SrCaHgF6 (Imm2)

This crystal was modelled from Ca2HgF6 (Immm) by replacing 50% of the Ca by Sr in an ordered pattern.

We optimised the atoms and lattice with plane-wave r2SCAN in our DFT code, keeping the symmetry. We then ran the hybrid HSE06 (our DFT code) on the result. For comparison we relaxed it with PBEsol (our DFT code).

Computing times, on virtual CPUs of a shared AMD EPYC server
Method | k-points | One run
r2SCAN (our DFT code) | 7×7×7 | 74 s on 1 CPU
PBEsol (our DFT code) | 7×7×7 | 52 s on 1 CPU
r2SCAN+D3(BJ)-ATM (our DFT code) | 7×7×7 | 48 s on 1 CPU
TASK (VASP) | 7×7×7 | not given
TPSSh (VASP) | 4×4×4 | not given
HSE06 (our DFT code) | 4×4×4 | 62 s on 1 CPU
HSE06+BSE (VASP) | 6×6×6 | not given
One run is the wall time to compute the 9-atom cell from scratch, at fixed geometry with those k-points, plus any analysis of its bands, orbitals and charges, which differs between methods. The time of a method with +BSE in its name includes its semilocal bands and screening, but not the run whose gap it borrows.

Spin-orbit coupling is left out of the properties listed below, though the crystal holds Hg.

Orthorhombic, Imm2 (No. 44), with a = 3.961 Å, b = 5.605 Å, c = 11.845 Å
F 4d (0, 0.251, 0.4943), 4d (0, 0.261, 0.8366), 4d (0, 0.238, 0.1694)
Sr 2a (0, 0, 0.6671)
Ca 2a (0, 0, 0.3343)
Hg 2a (0, 0, 0.9981)

Sr has 8 F at 2.46 to 2.48 Å; Ca has 8 F at 2.36 to 2.39 Å; Hg has 8 F at 2.41 to 2.43 Å.

At 0 K, r2SCAN finds no imaginary vibration at the zone centre, though the machine-learned potential SevenNet-0 finds it unstable against strain. Its r2SCAN energy of mixing from Ca2HgF6 and Sr2HgF6 in the Immm structure is +6 meV/atom.

Band gap (eV): r2SCAN gives 3.66, HSE06 gives 5.06, PBEsol gives 3.01
Formation energy (eV/atom): r2SCAN gives −3.358, PBEsol gives −3.099
Volume per atom (Å³): r2SCAN gives 14.61, PBEsol gives 14.46
Mean static permittivity: r2SCAN gives 8.4, PBEsol gives 9.3
Bulk modulus (GPa): PBEsol gives 86
Harmonic-mean electron mass (m_e): r2SCAN gives 0.711, PBEsol gives 0.679

In r2SCAN the gap is nearly direct; the valence edge is mainly F p and Hg d. TASK in the program VASP disagrees on the harmonic-mean electron mass, giving 1.021 m_e. Excitons were added by the Bethe-Salpeter equation (HSE06+BSE, in VASP), on PBEsol bands moved rigidly to the gap of HSE06. In tests, such excitons' binding energies lay up to 35% above those of published calculations. The ions are held still. In a polar crystal their screening weakens the real binding, at times severalfold if it is well under 1 eV. The equation's k-mesh and limited bands can put its refractive index 5% off, or 10% near the absorption edge. HSE06's gap is often 1 to 3 eV too narrow in a wide-gap crystal, and about 1 eV in a thin film, which puts the excitons too low by as much, and an index up to 15% too high. In HSE06+BSE, the lowest direct exciton's binding energy is 1.72 eV and the mean refractive index at 589 nm is 1.66. The binding energy counts from the smallest direct gap, and that exciton is dark or weak.